Relaxed structures: SbBN2

One point defect at a time was put into SbBN2: B vacancy; N vacancy (next to 3 B); Sb vacancy. The perfect cell has 32 atoms. Its lattice was held, and the atoms relaxed.

A neutral B vacancy in SbBN2 (P-3m1), 32-atom cell, spin-polarized, relaxed in rev-vdW-DF2 (VASP):
{"group": "P3m1", "cell": {"a": 5.722, "c": 15.852}, "sites": [["B", "1b", "1/3", "2/3", 0.8984], ["B", "3d", 0.3336, 0.1668, 0.8979], ["B", "3d", 0.3381, 0.169, 0.1081], ["N", "1a", 0, 0, 0.1092], ["N", "1a", 0, 0, 0.5852], ["N", "1c", "2/3", "1/3", 0.4171], ["N", "1c", "2/3", "1/3", 0.8971], ["N", "3d", 0.0034, 0.5017, 0.587], ["N", "3d", 0.1667, 0.3334, 0.8978], ["N", "3d", 0.1798, 0.3597, 0.4043], ["N", "3d", 0.5353, 0.0707, 0.1085], ["Sb", "1b", "1/3", "2/3", 0.3113], ["Sb", "1b", "1/3", "2/3", 0.6644], ["Sb", "3d", 0.3329, 0.1664, 0.6608], ["Sb", "3d", 0.3376, 0.1688, 0.34]]}

A neutral N vacancy (next to 3 B) in SbBN2 (P-3m1), 32-atom cell, spin-polarized, relaxed in rev-vdW-DF2 (VASP):
{"group": "P3m1", "cell": {"a": 5.722, "c": 15.852}, "sites": [["B", "1b", "1/3", "2/3", 0.1084], ["B", "1b", "1/3", "2/3", 0.9021], ["B", "3d", 0.3327, 0.1664, 0.9024], ["B", "3d", 0.3762, 0.1881, 0.1084], ["N", "1a", 0, 0, 0.5877], ["N", "1c", "2/3", "1/3", 0.4037], ["N", "1c", "2/3", "1/3", 0.9025], ["N", "3d", 0.001, 0.5005, 0.5881], ["N", "3d", 0.1666, 0.3332, 0.9023], ["N", "3d", 0.1685, 0.337, 0.4017], ["N", "3d", 0.5043, 0.0086, 0.1073], ["Sb", "1b", "1/3", "2/3", 0.3247], ["Sb", "1b", "1/3", "2/3", 0.6638], ["Sb", "3d", 0.3332, 0.1666, 0.6628], ["Sb", "3d", 0.3341, 0.1671, 0.3281]]}

A neutral Sb vacancy in SbBN2 (P-3m1), 32-atom cell, spin-polarized, relaxed in rev-vdW-DF2 (VASP):
{"group": "P3m1", "cell": {"a": 5.722, "c": 15.852}, "sites": [["B", "1b", "1/3", "2/3", 0.1104], ["B", "1b", "1/3", "2/3", 0.8962], ["B", "3d", 0.3333, 0.1666, 0.8961], ["B", "3d", 0.3333, 0.1667, 0.1112], ["N", "1a", 0, 0, 0.1107], ["N", "1a", 0, 0, 0.5779], ["N", "1c", "2/3", "1/3", 0.4191], ["N", "1c", "2/3", "1/3", 0.8961], ["N", "3d", 0.0005, 0.5002, 0.1105], ["N", "3d", 0.0115, 0.5057, 0.5833], ["N", "3d", 0.1666, 0.3333, 0.8963], ["N", "3d", 0.1867, 0.3735, 0.404], ["Sb", "1b", "1/3", "2/3", 0.6659], ["Sb", "3d", 0.3318, 0.1659, 0.6539], ["Sb", "3d", 0.3388, 0.1694, 0.3405]]}
